La3Ru2Zn4 (C2/m)

The starting structure is a calculated one from the Alexandria database (agm005669963).

We optimised the atoms and lattice with plane-wave r2SCAN in our DFT code, keeping the symmetry. For comparison we relaxed it with the hybrid HSE06 (our DFT code), PBEsol (our DFT code) and the machine-learned potential PET-OMat-S.

Computing times, on virtual CPUs of a shared AMD EPYC server
Method | k-points | One run
r2SCAN (our DFT code) | 9×9×4 | 1.9 min on 1 CPU
PBEsol (our DFT code) | 9×9×4 | 69 s on 1 CPU
r2SCAN+SOC (our DFT code) | 9×9×4 | 1.9 min on 4 CPUs
HSE06 (our DFT code) | 9×9×4 | 55 s on 12 CPUs
PET-OMat-S | n/a | under 1 s on 1 CPU
One run is the wall time to compute the 9-atom cell from scratch, at fixed geometry with those k-points, plus any analysis of its bands, orbitals and charges, which differs between methods.

HSE06 tends to make a metal's bands too wide and its moments too large, so a GGA is often nearer to measurement. The density of states is a broadened average over interpolated bands, and can be 20% or more from the value at the Fermi level itself.

The crystal is monoclinic (C2/m). Its primitive cell in POSCAR format:
La3Ru2Zn4
1.0
5.8498 -2.0549 0.0702
5.8498 2.0549 0.0702
-3.2336 0 8.2329
Zn Ru La
4 2 3
Direct
0.0324 0.0324 0.3693
0.9676 0.9676 0.6307
0.2784 0.2784 0.9417
0.7216 0.7216 0.0583
0.3859 0.3859 0.7374
0.6141 0.6141 0.2626
0 0 0
0.3084 0.3084 0.3537
0.6916 0.6916 0.6463

Property | r2SCAN | HSE06 | PBEsol | PET-OMat-S
Formation energy (eV/atom) | −0.317 | −0.320 | −0.247 | −0.302
Volume per atom (Å³) | 22.10 | 22.34 | 21.12 | 22.27
Bulk modulus (GPa) | 65 | n/a | 68 | 61
Density of states at E_F (states/eV per atom) | 0.54 | 0.44 | 0.58 | n/a
Shear modulus (GPa) | 20 | n/a | 22 | 20
Debye temperature from elasticity (K) | 197 | n/a | 203 | 198

It has no band gap in r2SCAN, and the states at the Fermi level are mainly La d and Ru d. It has none in HSE06 either. PBEsol in the program GPAW has no result, as it didn't converge within the allowed steps.

At 0 K, PBEsol finds no imaginary vibration at the zone centre, though PET-OMat-S finds a vibration that is very soft or unstable.